Relaxed structures: CaMg9Co2

In CaMg9Co2, every Mg atom was replaced by Li, Zn, Cd or Pb. Each began in the structure of CaMg9Co2, and the atoms and the lattice relaxed within its symmetry.

CaMg9Co2 (P6/mmm), relaxed in PBE (SIESTA):
{"group": "P6/mmm", "cell": {"a": 8.941, "c": 3.856}, "sites": [["Ca", "1a", 0, 0, 0], ["Co", "2c", "1/3", "2/3", 0], ["Mg", "3f", 0, 0.5, 0], ["Mg", "6m", 0.2115, 0.4229, 0.5]]}

CaLi9Co2 (P6/mmm), spin-polarized, unstable to distortion according to a learned potential, relaxed in PBE (SIESTA):
{"group": "P6/mmm", "cell": {"a": 9.122, "c": 2.858}, "sites": [["Ca", "1a", 0, 0, 0], ["Co", "2c", "1/3", "2/3", 0], ["Li", "3f", 0, 0.5, 0], ["Li", "6m", 0.1947, 0.3894, 0.5]]}

CaZn9Co2 (P6/mmm), relaxed in PBEsol (Quantum ESPRESSO):
{"group": "P6/mmm", "cell": {"a": 8.295, "c": 2.917}, "sites": [["Ca", "1a", 0, 0, 0], ["Co", "2c", "1/3", "2/3", 0], ["Zn", "3f", 0, 0.5, 0], ["Zn", "6m", 0.1907, 0.3814, 0.5]]}

CaZn9Co2 (P6/mmm), relaxed in PBE (SIESTA):
{"group": "P6/mmm", "cell": {"a": 8.431, "c": 2.85}, "sites": [["Ca", "1a", 0, 0, 0], ["Co", "2c", "1/3", "2/3", 0], ["Zn", "3f", 0, 0.5, 0], ["Zn", "6m", 0.1888, 0.3776, 0.5]]}

CaCd9Co2 (P6/mmm), spin-polarized, relaxed in PBE (SIESTA):
{"group": "P6/mmm", "cell": {"a": 9.259, "c": 3.256}, "sites": [["Ca", "1a", 0, 0, 0], ["Cd", "3f", 0, 0.5, 0], ["Cd", "6m", 0.1883, 0.3767, 0.5], ["Co", "2c", "1/3", "2/3", 0]]}

CaPb9Co2 (P6/mmm), spin-polarized, unstable to distortion according to a learned potential, relaxed in PBE (SIESTA):
{"group": "P6/mmm", "cell": {"a": 9.429, "c": 4.575}, "sites": [["Ca", "1a", 0, 0, 0], ["Co", "2c", "1/3", "2/3", 0], ["Pb", "3f", 0, 0.5, 0], ["Pb", "6m", 0.2071, 0.4143, 0.5]]}

CaPb9Co2 (P6/mmm), held on the lattice of CaMg9Co2, relaxed in PBEsol (Quantum ESPRESSO):
{"group": "P6/mmm", "cell": {"a": 8.777, "c": 3.95}, "sites": [["Ca", "1a", 0, 0, 0], ["Co", "2c", "1/3", "2/3", 0], ["Pb", "3f", 0, 0.5, 0], ["Pb", "6m", 0.1991, 0.3982, 0.5]]}

CaPb9Co2 (P6/mmm), held on the lattice of CaMg9Co2, relaxed in PBE (SIESTA):
{"group": "P6/mmm", "cell": {"a": 8.947, "c": 3.851}, "sites": [["Ca", "1a", 0, 0, 0], ["Co", "2c", "1/3", "2/3", 0], ["Pb", "3f", 0, 0.5, 0], ["Pb", "6m", 0.196, 0.3919, 0.5]]}
